Crystal record: CoNiCu2 (P3m1)

The starting structure is that of Cu (P6_3/mmc), with 1/4 of the Cu replaced by Ni and 1/4 of the Cu replaced by Co in one ordered arrangement.

Method
Structure relaxed by PBEsol in the program GPAW. Also run on that structure: r2SCAN (VASP). Relaxed separately: the machine-learned potential PET-OMat-S.

Computing times, on virtual CPUs of a shared server
Method | k-points | One run
PBEsol (GPAW) | 16×16×2 | 6.8 min on 8 CPUs
r2SCAN (VASP) | 16×16×2 | not given
PET-OMat-S | n/a | under 1 s on 1 CPU
One run is the wall time to compute the 8-atom cell from scratch, at fixed geometry with those k-points, plus any analysis of its bands, orbitals and charges, which differs between methods.

The density of states is a broadened average over interpolated bands, and can be 20% or more from the value at the Fermi level itself. The spins were started parallel, and another order may lie lower. The k-mesh alone can make changes of about 3% in the density of states, so its trend here is hardly resolved.

Properties
Property | PBEsol | PET-OMat-S | r2SCAN
Formation energy (eV/atom) | 0.030 | 0.028 | n/a
Spin moment per atom (μB) | 0.46 | n/a | 0.57
Volume per atom (Å³) | 10.89 | 11.26 | n/a
Bulk modulus (GPa) | n/a | 167 | n/a
Density of states at E_F (states/eV per atom) | 0.67 | n/a | 0.54

It has no band gap in PBEsol, and the states at the Fermi level are mainly Ni d and Co d.

Stability
At 0 K, PET-OMat-S finds no imaginary vibration at the zone centre. In PBEsol it is unstable against its elements.

Structure
The crystal is trigonal (P3m1). Its primitive cell in extended XYZ format, in Å:
8
Lattice="-1.2401 -2.148 0 2.4803 0 0 0 0 16.3582" pbc="T T T"
Co 0 -1.432 7.16
Co 1.24 -0.716 9.088
Ni 1.24 -0.716 1.062
Ni 1.24 -0.716 5.181
Cu 0 -1.432 3.11
Cu 0 -1.432 11.174
Cu 1.24 -0.716 13.278
Cu 0 -1.432 15.379